Relaxed structures: Ag3PSe4

In Ag3PSe4, one Se atom in 16 (site 1 of 3) was replaced by S or Sb. All runs used one cell of 32 atoms, in which the atoms and the lattice relaxed.

S substituting for Se (site 1 of 3) in Ag3PSe4 (Pmn21), 1 in 16, relaxed in r2SCAN:
32
Lattice="0 7.2977 6.6632 0 -7.3045 6.6704 7.9583 -0.0034 6.6668" pbc="T T T"
Se 0 -0.487 2.526
P 0 1.469 3.6
Ag 1.63 -2.066 3.796
Se 0 -5.962 5.808
Se 3.989 0.477 5.84
Se 0 1.413 5.825
Se 2.208 4.637 6.248
Se 2.16 -2.636 6.301
Ag 0 6.065 6.344
Ag 0 -1.134 6.45
P 3.973 -1.475 6.916
Ag 2.333 -5.26 7.126
Ag 2.358 2.03 7.126
Ag 5.626 2.041 7.122
Se 3.98 -1.4 9.142
Se 3.978 5.901 9.138
S 0 -0.422 9.288
Ag 3.956 -6.118 9.643
Se 6.173 -4.696 9.621
Se 1.783 -4.64 9.626
Ag 4.002 1.183 9.639
Se 1.786 2.605 9.617
Se 6.176 2.661 9.622
P 0 1.401 10.245
Ag 1.611 -1.987 10.423
Ag 6.347 5.314 10.419
Ag 6.329 -2.07 10.463
Se 3.97 0.473 12.506
Se 5.75 4.633 12.914
Se 5.798 -2.639 12.967
P 3.985 -1.478 13.583
Ag 5.601 2.027 13.792

S substituting for Se (site 1 of 3) in Ag3PSe4 (Pmn21), 1 in 16, relaxed in PBEsol:
32
Lattice="0 7.2116 6.5234 0 -7.2291 6.5424 7.8415 -0.0088 6.5329" pbc="T T T"
Se 0 -0.51 2.423
P 0 1.436 3.539
Ag 1.578 -2.055 3.722
Se 3.937 0.486 5.667
Se 0 -5.912 5.765
Se 0 1.4 5.78
Se 2.153 4.554 6.121
Se 2.097 -2.628 6.189
Ag 0 5.976 6.17
Ag 0 -1.122 6.298
P 3.916 -1.454 6.791
Ag 2.32 -5.195 6.979
Ag 2.355 2.011 6.972
Ag 5.521 2.026 6.969
Se 3.925 -1.387 9.032
Se 3.916 5.833 9.022
S 0 -0.455 9.058
Ag 3.895 -6.049 9.412
Se 1.781 -4.575 9.444
Se 6.056 -4.632 9.441
Ag 3.946 1.172 9.402
Se 1.786 2.588 9.431
Se 6.061 2.645 9.434
P 0 1.365 10.047
Ag 1.565 -1.982 10.209
Ag 6.276 5.239 10.2
Ag 6.263 -2.064 10.255
Se 3.904 0.477 12.2
Se 5.744 -2.636 12.722
Se 5.689 4.546 12.654
P 3.925 -1.462 13.324
Ag 5.486 2.002 13.505

S substituting for Se (site 1 of 3) in Ag3PSe4 (Pmn21), 1 in 16, relaxed in HSE06:
32
Lattice="0 7.1683 6.8582 0 -7.1899 6.8819 8.1406 -0.0108 6.8701" pbc="T T T"
Se 0 -0.7 2.775
P 0 1.339 3.646
Ag 1.899 -2.217 3.797
Se 0 -5.84 5.85
Se 0 1.372 5.862
Se 4.085 0.686 6.22
Se 2.223 -2.418 6.397
Ag 0 6.107 6.924
P 4.067 -1.358 7.072
Ag 0 -1.004 7.088
Ag 2.141 -4.986 7.244
Ag 2.162 2.18 7.218
Ag 6 2.193 7.232
Se 4.066 -1.432 9.29
Se 4.075 5.747 9.278
S 0 -0.623 9.707
Se 1.815 -4.746 9.844
Se 1.822 2.374 9.811
Se 6.326 2.433 9.832
Ag 4.044 -6.19 10.387
Ag 4.097 0.989 10.375
P 0 1.279 10.492
Ag 1.837 -2.136 10.627
Ag 6.303 5.043 10.615
Ag 6.241 -2.228 10.667
Se 4.055 0.675 13.09
Se 2.264 -2.459 13.225
Se 5.877 4.72 13.213
Se 5.917 -2.428 13.267
P 4.073 -1.368 13.943
Ag 5.978 2.169 14.088
Se 6.318 2.363 16.681

Sb substituting for Se (site 1 of 3) in Ag3PSe4 (Pmn21), 1 in 16, spin-polarized, relaxed in r2SCAN:
32
Lattice="0 7.4362 6.6993 0 -7.4441 6.7082 7.8624 -0.004 6.7037" pbc="T T T"
Se 0 -0.434 2.481
P 0 1.497 3.599
Ag 1.616 -2.041 3.739
Se 0 1.307 5.815
Se 0 -5.89 5.889
Se 3.911 0.445 5.913
Se 2.209 -2.753 6.241
Ag 0 6.394 6.194
Ag 0 -1.311 6.265
Se 2.106 4.773 6.453
P 3.914 -1.512 6.983
Ag 2.377 -5.358 7.198
Ag 2.29 2.081 7.182
Ag 5.485 2.082 7.193
Sb 0 -0.587 9.042
Se 3.815 -1.402 9.225
Se 4.048 6.038 9.22
Ag 3.96 -6.268 9.73
Se 1.806 -4.768 9.702
Se 6.066 -4.682 9.698
Ag 3.903 1.173 9.726
Se 6.057 2.672 9.697
Se 1.797 2.758 9.693
Ag 6.246 -2.045 10.443
P 0 1.587 10.351
Ag 1.495 -2.187 10.616
Ag 6.367 5.253 10.612
Se 3.951 0.441 12.616
Se 5.653 -2.757 12.945
Se 5.757 4.769 13.156
P 3.949 -1.516 13.687
Ag 5.572 2.077 13.885

Sb substituting for Se (site 1 of 3) in Ag3PSe4 (Pmn21), 1 in 16, spin-polarized, relaxed in PBEsol:
32
Lattice="0 7.3757 6.5781 0 -7.3469 6.5462 7.7458 0.0144 6.5622" pbc="T T T"
Se 0 -0.418 2.372
Ag 1.562 -2.021 3.619
P 0 1.493 3.554
Se 3.848 0.49 5.739
Se 0 -5.833 5.833
Se 0 1.257 5.791
Ag 0 6.324 6.041
Se 2.167 -2.736 6.092
Ag 0 -1.337 6.071
Se 2.045 4.722 6.34
P 3.856 -1.464 6.84
Ag 2.365 -5.273 7.032
Ag 2.263 2.086 7.037
Ag 5.381 2.088 7.048
Sb 0 -0.56 8.804
Se 3.771 -1.349 9.105
Se 3.975 6.013 9.121
Ag 3.905 -6.161 9.478
Se 1.809 -4.662 9.502
Se 5.953 -4.584 9.495
Ag 3.841 1.2 9.494
Se 5.937 2.699 9.518
Se 1.792 2.777 9.511
Ag 6.184 -2.007 10.181
P 0 1.575 10.157
Ag 1.497 -2.13 10.366
Ag 6.249 5.231 10.382
Se 3.897 0.505 12.301
Se 5.579 -2.722 12.654
Se 5.701 4.737 12.902
P 3.889 -1.449 13.402
Ag 5.483 2.1 13.599

Sb substituting for Se (site 1 of 3) in Ag3PSe4 (Pmn21), 1 in 16, spin-polarized, relaxed in HSE06:
32
Lattice="0 7.2927 6.9056 0 -7.3379 6.9565 8 -0.0226 6.9311" pbc="T T T"
Se 0 -0.655 2.712
P 0 1.352 3.636
Se 0 1.421 5.857
Se 0 -5.899 5.964
Se 2.221 -2.478 6.261
Se 4.093 0.632 6.281
Se 2.218 4.718 6.665
Ag 0 6.223 6.689
Ag 0 -1.051 6.812
P 3.955 -1.4 7.149
Ag 2.095 -4.94 7.325
Ag 2.166 2.015 7.401
Se 3.664 -1.425 9.359
Sb 0 -0.809 9.534
Se 1.827 -4.877 9.94
Se 6.173 2.438 9.915
Se 6.171 -4.778 9.983
Se 1.829 2.538 9.957
Ag 3.999 -6.349 10.519
Ag 4.001 0.966 10.493
Ag 2.052 5.245 10.54
Ag 5.948 -2.071 10.565
P 0 1.452 10.644
Ag 1.517 -2.431 11.103
Ag 6.483 4.884 11.078
Se 5.779 -2.501 13.192
Se 3.907 0.61 13.212
Se 5.782 4.695 13.596
P 4.045 -1.422 14.08
Ag 5.905 -4.962 14.256
Ag 5.834 1.993 14.332
Se 4.336 -1.447 16.29
